Hexagonal Nd3MnGaS7 from first principles

The starting structure is Materials Project mp-1190807.

VASP relaxed the atoms and the lattice in PBE, with PBE PAW potentials (S, Mn_pv, Ga_d, Nd_3), a 520 eV cutoff, Gaussian smearing of 0.05 eV and 3×3×4 k-points along the computed cell's own vectors. The spins are collinear and spin–orbit coupling is left out, so no moment has an orbital part. An atom's moment is the part within a sphere round it, so the atoms' moments needn't add up to the cell's. In a test, such moments on V to Ni lay typically 0.2 to 0.4 μB from measured ordered moments. In a test, a search of spin orders like the one below ended with antiparallel spins for three in four known antiferromagnets, and with parallel ones for seven in eight ferromagnets.

Computing times, on virtual CPUs of a shared Intel Xeon server
Method | k-points | Work | Runs | Total CPU time
PBE (VASP) | 3×3×4 | 1 cell of 24 atoms, relaxed | 7 | 3.3 h
A total includes any relaxation, mostly from another method's geometry, and further runs for band edges, spin states, other properties or references, whose cells and meshes can differ.

The 4f electrons of Nd are frozen in the core, as in Nd³⁺, so no computed moment includes theirs. By Hund's rules the free ion has 3.27 μB, from spin and orbit together, and a crystal's field can lower that. The PBE formation energy is against the pure elements, each relaxed by the same method. It includes the fitted corrections of Wang et al. (2021) that the Materials Project uses: −0.503 eV for each S. In a test on known compounds, such values lay typically 0.05 eV per atom from measured enthalpies, and over 0.18 in one case of ten. It doesn't show whether the crystal is stable against other compounds.

Net spin moment of the 24-atom cell, without the 4f electrons of Nd: PBE gives 0.00 μB
Formation energy: PBE gives −1.843 eV/atom
Volume: PBE gives 22.30 Å³ per atom

In PBE the state given has antiparallel spins that cancel, and a gap at the computed k-points. Its spins started with sizes of 5 μB on Mn. The crystal was first relaxed from a start with parallel spins, and one other pattern of signs was then tried at that geometry. That lay 134 meV per atom of Mn below the first state, so it was relaxed in its turn and is the one given. The first had parallel spins, with a net moment of 10.00 μB for this cell. An order that wasn't tried may lie lower. The relaxation kept the symmetry of the atoms and their starting spins. Any distortions of under 0.02 Å were then averaged out.

The crystal is hexagonal (P63). Its 24-atom cell in POSCAR format:
Nd3MnGaS7
1.0
10.0192 0 0
-5.0096 8.6769 0
0 0 6.157
S Mn Ga Nd
14 2 2 6
Direct
0.0955 0.2359 0.3064
0.1404 0.9045 0.3064
0.7641 0.8596 0.3064
0.9045 0.7641 0.8064
0.8596 0.0955 0.8064
0.2359 0.1404 0.8064
0.4246 0.5184 0.0082
0.0938 0.5754 0.0082
0.4816 0.9062 0.0082
0.5754 0.4816 0.5082
0.9062 0.4246 0.5082
0.5184 0.0938 0.5082
0.3333 0.6667 0.5272
0.6667 0.3333 0.0272
0 0 0.5384
0 0 0.0384
0.3333 0.6667 0.1602
0.6667 0.3333 0.6602
0.1479 0.3762 0.7395
0.2283 0.8521 0.7395
0.6238 0.7717 0.7395
0.8521 0.6238 0.2395
0.7717 0.1479 0.2395
0.3762 0.2283 0.2395

Spin moments in μB, without the 4f electrons of Nd, in the same order of atoms:
PBE: 0.01 0.01 0.01 −0.01 −0.01 −0.01 0.00 0.00 0.00 0.00 0.00 0.00 0.00 0.00 4.08 −4.08 0.00 0.00 −0.01 −0.01 −0.01 0.01 0.01 0.01